Relaxed structures: HgGa2S4

In HgGa2S4, every S atom was replaced by Se or Te. Each began in the structure of HgGa2S4, and the atoms and the lattice relaxed within its symmetry.

HgGa2S4 (I-4), relaxed in PBEsol+D3(BJ) (SIESTA):
{"group": "I-4", "cell": {"a": 5.39, "c": 10.176}, "sites": [["Ga", "2b", 0, 0, 0.5], ["Ga", "2c", 0, 0.5, 0.25], ["Hg", "2a", 0, 0, 0], ["S", "8g", 0.2158, 0.7537, 0.6431]]}

HgGa2Se4 (I-4), relaxed in PBEsol+D3(BJ) (SIESTA):
{"group": "I-4", "cell": {"a": 5.588, "c": 10.808}, "sites": [["Ga", "2b", 0, 0, 0.5], ["Ga", "2c", 0, 0.5, 0.25], ["Hg", "2a", 0, 0, 0], ["Se", "8g", 0.2112, 0.7441, 0.6442]]}

HgGa2Te4 (I-4), relaxed in PBEsol+D3(BJ) (SIESTA):
{"group": "I-4", "cell": {"a": 5.932, "c": 11.761}, "sites": [["Ga", "2b", 0, 0, 0.5], ["Ga", "2c", 0, 0.5, 0.25], ["Hg", "2a", 0, 0, 0], ["Te", "8g", 0.2104, 0.7343, 0.6428]]}

HgGa2Se4 (I-4), held on the lattice of HgGa2S4, relaxed in r2SCAN (VASP):
{"group": "I-4", "cell": {"a": 5.583, "c": 10.266}, "sites": [["Ga", "2b", 0, 0, 0.5], ["Ga", "2c", 0, 0.5, 0.25], ["Hg", "2a", 0, 0, 0], ["Se", "8g", 0.2125, 0.7495, 0.6452]]}

HgGa2Se4 (I-4), held on the lattice of HgGa2S4, relaxed in PBEsol (GPAW):
{"group": "I-4", "cell": {"a": 5.53, "c": 10.297}, "sites": [["Ga", "2b", 0, 0, 0.5], ["Ga", "2c", 0, 0.5, 0.25], ["Hg", "2a", 0, 0, 0], ["Se", "8g", 0.2076, 0.7406, 0.6474]]}

HgGa2Se4 (I-4), held on the lattice of HgGa2S4, relaxed in PBEsol+D3(BJ) (SIESTA):
{"group": "I-4", "cell": {"a": 5.39, "c": 10.177}, "sites": [["Ga", "2b", 0, 0, 0.5], ["Ga", "2c", 0, 0.5, 0.25], ["Hg", "2a", 0, 0, 0], ["Se", "8g", 0.2005, 0.7341, 0.6493]]}
